Crystal record: Zr3FeN (Cmcm)

The starting structure is a calculated one, made by putting other elements into a structure from the Materials Project or the Crystallography Open Database and relaxing it with the learned potential PET-OMat.

How was it computed?
The geometry is from r2SCAN (our DFT code, 500 eV cutoff) under symmetry constraints. Single-point runs followed with the hybrid HSE06 (our DFT code). Values from PBEsol (our DFT code) follow a separate relaxation.

Computing times, on virtual CPUs of a shared Intel Xeon server
Method | k-points | One run
r2SCAN (our DFT code) | 10×10×4 | 1.7 min on 2 CPUs
r2SCAN (VASP) | 10×10×4 | not given
PBEsol (our DFT code) | 10×10×4 | 93 s on 1 CPU
r2SCAN+rVV10 (our DFT code) | 10×10×4 | 86 s on 2 CPUs
HSE06 (our DFT code) | 10×10×4 | 1.7 min on 12 CPUs
PBEsol+DMFT (w2dynamics) | 12×12×4 | not given
One run is the wall time to compute the 10-atom cell from scratch, at fixed geometry with those k-points, plus any analysis of its bands, orbitals and charges, which differs between methods. DMFT's k-points and times are for primitive cells, which can have fewer atoms, and one run covers its bands and all the iterations of its loop.

The properties listed below are for a state with no moment on Fe. HSE06 tends to make a metal's bands too wide and its moments too large, so a GGA is often nearer to measurement. The density of states is a broadened average over interpolated bands, and can be 20% or more from the value at the Fermi level itself.

What does the calculation predict?
Property | r2SCAN | HSE06 | PBEsol
Formation energy (eV/atom) | −0.817 | n/a | −0.917
Volume per atom (Å³) | 16.05 | n/a | 15.59
Bulk modulus (GPa) | n/a | n/a | 175
Density of states at E_F (states/eV per atom) | 0.60 | 0.33 | 0.79
Shear modulus (GPa) | n/a | n/a | 87

It has no band gap in r2SCAN, and the states at the Fermi level are mainly Zr d and Fe d. It has none in HSE06 either. The machine-learned potential PET-OMat-S disagrees on the shear modulus, giving 65 GPa. Dynamical mean-field theory (PBEsol+DMFT in w2dynamics; U = 7.2 eV and J = 0.82 eV on Fe d; a static U of 6 eV on N p) describes the paramagnet at 600 K. Such results depend on U and J, and some true Mott insulators stay metals. The paramagnet is a Fermi liquid. It has a mass enhancement of 1.2 and no large unscreened d moment.

What is known of its stability?
At 0 K, PBEsol finds no imaginary vibration at the zone centre, though the machine-learned potential PET-OMat-S finds a vibration that is very soft or unstable.

Where are the atoms?
The crystal is orthorhombic (Cmcm). Its primitive cell in POSCAR format:
Zr3FeN
1.0
1.6327 -5.6178 0
1.6327 5.6178 0
0 0 8.7507
N Fe Zr
2 2 6
Direct
0 0 0
0 0 0.5
0.2547 0.7453 0.25
0.7453 0.2547 0.75
0.9337 0.0663 0.25
0.0663 0.9337 0.75
0.6338 0.3662 0.0649
0.3662 0.6338 0.9351
0.3662 0.6338 0.5649
0.6338 0.3662 0.4351